Relaxed structures: WFePt2

Films of WFePt2 with (100) faces were cut to different thicknesses. Each has the bulk's composition, and bare surfaces. Indices refer to the conventional cell of the ordered crystal (I4/mmm). On the tetragonal axes of the simpler crystal in which Fe and W aren't told apart, (100) is of the type {110}. The in-plane lattice was held at the bulk's, and all atoms relaxed.

The (100) surface of WFePt2 (I4/mmm), 3.8 Å film, spin-polarized, relaxed in PBEsol:
8
Lattice="7.8896 0 0 0 3.773 0 0 0 14.887" pbc="T T F"
Pt 2.153 0 6.517
Pt 5.737 0 6.517
Fe 0 1.887 6.465
W 3.945 1.887 6.852
W 0 0 8.035
Fe 3.945 0 8.422
Pt 1.792 1.887 8.37
Pt 6.098 1.887 8.37

The (100) surface of WFePt2 (I4/mmm), 5.7 Å film, spin-polarized, relaxed in PBEsol:
12
Lattice="7.8896 0 0 0 3.773 0 0 0 16.7739" pbc="T T F"
Pt 2.078 0 6.514
Pt 5.811 0 6.514
Fe 0 1.887 6.569
W 3.945 1.887 6.583
W 0 0 8.387
Fe 3.945 0 8.387
Pt 1.974 1.887 8.387
Pt 5.916 1.887 8.387
Fe 0 1.887 10.205
W 3.945 1.887 10.191
Pt 2.078 0 10.26
Pt 5.811 0 10.26

The (100) surface of WFePt2 (I4/mmm), 7.5 Å film, spin-polarized, relaxed in PBEsol:
16
Lattice="7.8896 0 0 0 3.773 0 0 0 18.6609" pbc="T T F"
Pt 2.092 0 6.515
Pt 5.797 0 6.515
Fe 0 1.887 6.575
W 3.945 1.887 6.627
W 0 0 8.204
Fe 3.945 0 8.313
Pt 1.972 1.887 8.394
Pt 5.918 1.887 8.394
Pt 1.973 0 10.267
Pt 5.917 0 10.267
Fe 0 1.887 10.348
W 3.945 1.887 10.457
W 0 0 12.034
Fe 3.945 0 12.086
Pt 1.853 1.887 12.146
Pt 6.037 1.887 12.146
